Hf2WN3 (I4/mmm)

This crystal was derived from Hf2TiN3 (I4/mmm) by replacing Ti by W.

Our DFT code relaxed the cell in PBEsol, with our DFT code's soft PAW datasets, plane waves to 420 eV, Gaussian smearing of 0.1 eV. A copy was also relaxed with the hybrid HSE06 (our DFT code).

Computing times, on virtual CPUs of a shared AMD EPYC server
Method | k-points | One run
PBEsol (our DFT code) | 12×12×12 | 35 s on 1 CPU
r2SCAN (our DFT code) | 12×12×12 | 38 s on 1 CPU
OFR2 (VASP) | 12×12×12 | not given
HSE06 (our DFT code) | 10×10×10 | 32 s on 8 CPUs
HISS (our DFT code) | 10×10×10 | 33 s on 8 CPUs
One run is the wall time to compute the 6-atom cell from scratch, at fixed geometry with those k-points, plus any analysis of its bands, orbitals and charges, which differs between methods.

A machine-learned potential finds that this structure, once disturbed, distorts and gains at least 47 meV per atom. The plasma energy is the unscreened one, from the bands' slopes on the Fermi surface, which was sampled on a fine grid of its own, and not on the k-mesh. It is not the plasmon's energy, which is shifted by transitions between bands. Among metals that have been measured, Drude fits to optical data mostly come within 10% of such values for simple and noble metals. They are up to about 40% lower for transition metals and their compounds, and lower still for strongly correlated ones. The mean over directions is a root mean square, and can be far from the value in any one direction: here the values in the basal plane and along c differ by a factor of up to 2.3. Spin-orbit coupling can matter with Hf and W: in tests on metals with 5d elements, it lowered the plasma energy by 5% typically and 17% at most. The product ρλ of resistivity and mean free path follows from the Fermi surface alone, which was sampled on a fine grid of its own, and not on the k-mesh. It assumes one mean free path λ for all electrons, and gives neither ρ nor λ by itself. The smaller it is, the less resistivity a thin film's or wire's surfaces add. As a guide to real films it is rough: among metals that have been measured, fits to resistivity against thickness match it for some, and are larger for most, at times tenfold. The mean over directions is a harmonic one, and can be far from the value in any one direction: here the values in the basal plane and along c differ by a factor of up to 4.3. Spin-orbit coupling can matter with Hf and W: in tests on W and Pt, it raised ρλ by 10 to 25%. HSE06 tends to make a metal's bands too wide and its moments too large, so a GGA is often nearer to measurement.

{"space_group": "I4/mmm (No. 139)", "abc_angstrom": [3.135, 3.135, 13.358], "angles": [90, 90, 90], "sites": [["N", "2b", 0, 0, 0.5], ["N", "4e", 0, 0, 0.169], ["W", "2a", 0, 0, 0], ["Hf", "4e", 0, 0, 0.3404]]}

Method | Formation energy (eV/atom) | Volume per atom (Å³) | Drude plasma energy (mean over directions), in eV | Resistivity times mean free path, ρλ (mean over directions), in 10⁻¹⁶ Ω m²
PBEsol | −1.244 | 10.94 | 7.60 | 6.69
HSE06 | −1.107 | 11.10 | n/a | n/a

It has no band gap in PBEsol, and the states at the Fermi level are mainly W d and Hf d. It has none in HSE06 or HISS either. LDA in the program VASP disagrees on the formation energy, giving −1.562 eV/atom.

At 0 K, PBEsol finds no imaginary vibration at the zone centre, though the machine-learned potential SevenNet-l3i5 finds it unstable, with imaginary vibration at the zone centre (down to 193i cm⁻¹).